Relaxed structures: Sn5Si7

Biaxial strain was applied to Sn5Si7 in the (10-10) plane. Positive strain is tensile. The atoms and the rest of the lattice relaxed, so that the only stress is the imposed one.

Sn5Si7 (P3m1), relaxed in LDA (CP2K):
{"group": "P3m1", "cell": {"a": 4.116, "c": 20.219}, "sites": [["Si", "1a", 0, 0, 0.2397], ["Si", "1b", "1/3", "2/3", 0.0921], ["Si", "1b", "1/3", "2/3", 0.2072], ["Si", "1b", "1/3", "2/3", 0.5826], ["Si", "1b", "1/3", "2/3", 0.6978], ["Si", "1c", "2/3", "1/3", 0.5502], ["Si", "1c", "2/3", "1/3", 0.922], ["Sn", "1a", 0, 0, 0.3658], ["Sn", "1a", 0, 0, 0.7415], ["Sn", "1a", 0, 0, 0.8784], ["Sn", "1c", "2/3", "1/3", 0.0485], ["Sn", "1c", "2/3", "1/3", 0.4241]]}

Sn5Si7 (P3m1), -1.6% biaxial strain in the (10-10) plane, relaxed in PBE (VASP):
{"group": "Cm", "cell": {"a": 7.366, "b": 4.133, "c": 20.474, "beta": 90.38}, "sites": [["Si", "2a", 0.002, 0, 0.7626], ["Si", "2a", 0.1647, 0.5, 0.4477], ["Si", "2a", 0.1683, 0.5, 0.0777], ["Si", "2a", 0.3321, 0, 0.3027], ["Si", "2a", 0.333, 0, 0.4171], ["Si", "2a", 0.3336, 0, 0.7932], ["Si", "2a", 0.3345, 0, 0.9076], ["Sn", "2a", 0.0013, 0, 0.2592], ["Sn", "2a", 0.1653, 0.5, 0.9511], ["Sn", "2a", 0.1686, 0.5, 0.5739], ["Sn", "2a", 0.4975, 0.5, 0.6364], ["Sn", "2a", 0.4991, 0.5, 0.121]]}

Sn5Si7 (P3m1), -1.6% biaxial strain in the (10-10) plane, relaxed in LDA (CP2K):
{"group": "Cm", "cell": {"a": 7.208, "b": 4.05, "c": 19.897, "beta": 90.38}, "sites": [["Si", "2a", 0.0021, 0, 0.7617], ["Si", "2a", 0.1645, 0.5, 0.4485], ["Si", "2a", 0.168, 0.5, 0.0784], ["Si", "2a", 0.3322, 0, 0.3017], ["Si", "2a", 0.333, 0, 0.4176], ["Si", "2a", 0.3335, 0, 0.7924], ["Si", "2a", 0.3344, 0, 0.9083], ["Sn", "2a", 0.0012, 0, 0.2587], ["Sn", "2a", 0.1653, 0.5, 0.9513], ["Sn", "2a", 0.169, 0.5, 0.5753], ["Sn", "2a", 0.4978, 0.5, 0.6349], ["Sn", "2a", 0.499, 0.5, 0.1213]]}

Sn5Si7 (P3m1), -0.8% biaxial strain in the (10-10) plane, relaxed in PBE (VASP):
{"group": "Cm", "cell": {"a": 7.333, "b": 4.167, "c": 20.641, "beta": 90.21}, "sites": [["Si", "2a", 0.0011, 0, 0.7623], ["Si", "2a", 0.1656, 0.5, 0.448], ["Si", "2a", 0.1677, 0.5, 0.0775], ["Si", "2a", 0.3328, 0, 0.3029], ["Si", "2a", 0.3332, 0, 0.7934], ["Si", "2a", 0.3335, 0, 0.4169], ["Si", "2a", 0.3338, 0, 0.9074], ["Sn", "2a", 0.0008, 0, 0.2591], ["Sn", "2a", 0.1657, 0.5, 0.9512], ["Sn", "2a", 0.168, 0.5, 0.5739], ["Sn", "2a", 0.4981, 0.5, 0.6364], ["Sn", "2a", 0.4996, 0.5, 0.1211]]}

Sn5Si7 (P3m1), -0.8% biaxial strain in the (10-10) plane, relaxed in LDA (CP2K):
{"group": "Cm", "cell": {"a": 7.165, "b": 4.083, "c": 20.059, "beta": 90.18}, "sites": [["Si", "2a", 0.0008, 0, 0.7609], ["Si", "2a", 0.1658, 0.5, 0.4492], ["Si", "2a", 0.1673, 0.5, 0.0782], ["Si", "2a", 0.3328, 0, 0.3019], ["Si", "2a", 0.3333, 0, 0.4175], ["Si", "2a", 0.3334, 0, 0.7926], ["Si", "2a", 0.3338, 0, 0.9081], ["Sn", "2a", 0.0006, 0, 0.2586], ["Sn", "2a", 0.166, 0.5, 0.9515], ["Sn", "2a", 0.1676, 0.5, 0.5757], ["Sn", "2a", 0.499, 0.5, 0.6344], ["Sn", "2a", 0.4995, 0.5, 0.1215]]}

Sn5Si7 (P3m1), +0.8% biaxial strain in the (10-10) plane, relaxed in PBE (VASP):
{"group": "Cm", "cell": {"a": 7.223, "b": 4.234, "c": 20.974, "beta": 90.16}, "sites": [["Si", "2a", 0.1657, 0.5, 0.9229], ["Si", "2a", 0.1676, 0.5, 0.5519], ["Si", "2a", 0.3328, 0, 0.5837], ["Si", "2a", 0.3331, 0, 0.0929], ["Si", "2a", 0.3337, 0, 0.6967], ["Si", "2a", 0.3341, 0, 0.206], ["Si", "2a", 0.4994, 0.5, 0.2378], ["Sn", "2a", 0.0006, 0, 0.8788], ["Sn", "2a", 0.0015, 0, 0.363], ["Sn", "2a", 0.1647, 0.5, 0.4266], ["Sn", "2a", 0.1679, 0.5, 0.0485], ["Sn", "2a", 0.4989, 0.5, 0.7412]]}

Sn5Si7 (P3m1), +0.8% biaxial strain in the (10-10) plane, relaxed in LDA (CP2K):
{"group": "Cm", "cell": {"a": 7.083, "b": 4.149, "c": 20.382, "beta": 90.2}, "sites": [["Si", "2a", 0.166, 0.5, 0.9222], ["Si", "2a", 0.1673, 0.5, 0.5504], ["Si", "2a", 0.3329, 0, 0.5829], ["Si", "2a", 0.333, 0, 0.0923], ["Si", "2a", 0.3336, 0, 0.6977], ["Si", "2a", 0.3338, 0, 0.207], ["Si", "2a", 0.4993, 0.5, 0.2395], ["Sn", "2a", 0.0005, 0, 0.8784], ["Sn", "2a", 0.0011, 0, 0.3653], ["Sn", "2a", 0.1658, 0.5, 0.4246], ["Sn", "2a", 0.1676, 0.5, 0.0483], ["Sn", "2a", 0.4991, 0.5, 0.7416]]}

Sn5Si7 (P3m1), +1.6% biaxial strain in the (10-10) plane, relaxed in PBE (VASP):
{"group": "Cm", "cell": {"a": 7.191, "b": 4.268, "c": 21.14, "beta": 90.36}, "sites": [["Si", "2a", 0.0011, 0, 0.7624], ["Si", "2a", 0.1654, 0.5, 0.3033], ["Si", "2a", 0.1662, 0.5, 0.7945], ["Si", "2a", 0.1668, 0.5, 0.4159], ["Si", "2a", 0.1678, 0.5, 0.9071], ["Si", "2a", 0.3319, 0, 0.4479], ["Si", "2a", 0.3348, 0, 0.0769], ["Sn", "2a", 0.0012, 0, 0.2586], ["Sn", "2a", 0.3321, 0, 0.9517], ["Sn", "2a", 0.3361, 0, 0.573], ["Sn", "2a", 0.4973, 0.5, 0.6374], ["Sn", "2a", 0.499, 0.5, 0.1212]]}

Sn5Si7 (P3m1), +1.6% biaxial strain in the (10-10) plane, relaxed in LDA (CP2K):
{"group": "Cm", "cell": {"a": 7.039, "b": 4.182, "c": 20.544, "beta": 90.39}, "sites": [["Si", "2a", 0.1652, 0.5, 0.9224], ["Si", "2a", 0.1678, 0.5, 0.5505], ["Si", "2a", 0.3322, 0, 0.5832], ["Si", "2a", 0.3328, 0, 0.0924], ["Si", "2a", 0.3339, 0, 0.6975], ["Si", "2a", 0.3345, 0, 0.2067], ["Si", "2a", 0.4989, 0.5, 0.2393], ["Sn", "2a", 0.001, 0, 0.8783], ["Sn", "2a", 0.0021, 0, 0.3649], ["Sn", "2a", 0.1648, 0.5, 0.425], ["Sn", "2a", 0.1685, 0.5, 0.0482], ["Sn", "2a", 0.4982, 0.5, 0.7417]]}

Sn5Si7 (P3m1), +1.6% biaxial strain in the (10-10) plane, other dimensions held, relaxed in PBE (VASP):
{"group": "Cm", "cell": {"a": 7.275, "b": 4.268, "c": 21.14, "beta": 90.0}, "sites": [["Si", "2a", 0.0011, 0, 0.238], ["Si", "2a", 0.166, 0.5, 0.6967], ["Si", "2a", 0.1664, 0.5, 0.2057], ["Si", "2a", 0.1667, 0.5, 0.5839], ["Si", "2a", 0.1672, 0.5, 0.0929], ["Si", "2a", 0.332, 0, 0.5517], ["Si", "2a", 0.3344, 0, 0.923], ["Sn", "2a", 0.001, 0, 0.7411], ["Sn", "2a", 0.3322, 0, 0.0486], ["Sn", "2a", 0.3354, 0, 0.4264], ["Sn", "2a", 0.4982, 0.5, 0.3632], ["Sn", "2a", 0.4993, 0.5, 0.879]]}

Sn5Si7 (P3m1), +1.6% biaxial strain in the (10-10) plane, other dimensions held, relaxed in LDA (CP2K):
{"group": "Cm", "cell": {"a": 7.129, "b": 4.182, "c": 20.544, "beta": 90.0}, "sites": [["Si", "2a", 0.001, 0, 0.2398], ["Si", "2a", 0.1663, 0.5, 0.6976], ["Si", "2a", 0.1667, 0.5, 0.583], ["Si", "2a", 0.1667, 0.5, 0.2068], ["Si", "2a", 0.1671, 0.5, 0.0923], ["Si", "2a", 0.3325, 0, 0.55], ["Si", "2a", 0.334, 0, 0.9223], ["Sn", "2a", 0.0011, 0, 0.7415], ["Sn", "2a", 0.3323, 0, 0.0484], ["Sn", "2a", 0.3344, 0, 0.4242], ["Sn", "2a", 0.4988, 0.5, 0.3657], ["Sn", "2a", 0.4992, 0.5, 0.8785]]}
